Relaxed structures: ZnIn2Te4

In ZnIn2Te4, a fraction x of the In atoms was replaced by Ga. Every composition used one cell of 7 atoms with 2 of these sites, and the atoms and the lattice relaxed.

ZnIn2Te4 (I-4), relaxed in PBE (VASP):
{"group": "I-4", "cell": {"a": 6.249, "c": 12.618}, "sites": [["In", "2b", 0, 0, 0.5], ["In", "2d", 0, 0.5, 0.75], ["Te", "8g", 0.2146, 0.7359, 0.1317], ["Zn", "2a", 0, 0, 0]]}

ZnIn2Te4 (I-4), relaxed in rSCAN (GPAW):
{"group": "I-4", "cell": {"a": 6.186, "c": 12.464}, "sites": [["In", "2b", 0, 0, 0.5], ["In", "2d", 0, 0.5, 0.75], ["Te", "8g", 0.2162, 0.7378, 0.131], ["Zn", "2a", 0, 0, 0]]}

ZnInGaTe4 (I-4), relaxed in PBE (VASP):
{"group": "I-4", "cell": {"a": 6.108, "c": 12.474}, "sites": [["Ga", "2b", 0, 0, 0.5], ["In", "2d", 0, 0.5, 0.75], ["Te", "8g", 0.2204, 0.2761, 0.3726], ["Zn", "2a", 0, 0, 0]]}

ZnInGaTe4 (I-4), relaxed in rSCAN (GPAW):
{"group": "I-4", "cell": {"a": 6.048, "c": 12.33}, "sites": [["Ga", "2b", 0, 0, 0.5], ["In", "2d", 0, 0.5, 0.75], ["Te", "8g", 0.2224, 0.2738, 0.3735], ["Zn", "2a", 0, 0, 0]]}

ZnGa2Te4 (I-4), relaxed in PBE (VASP):
{"group": "I-4", "cell": {"a": 6.066, "c": 12.023}, "sites": [["Ga", "2b", 0, 0, 0.5], ["Ga", "2d", 0, 0.5, 0.75], ["Te", "8g", 0.2329, 0.2645, 0.3666], ["Zn", "2a", 0, 0, 0]]}

ZnGa2Te4 (I-4), relaxed in rSCAN (GPAW):
{"group": "I-4", "cell": {"a": 6.006, "c": 11.88}, "sites": [["Ga", "2b", 0, 0, 0.5], ["Ga", "2d", 0, 0.5, 0.75], ["Te", "8g", 0.235, 0.2622, 0.3675], ["Zn", "2a", 0, 0, 0]]}
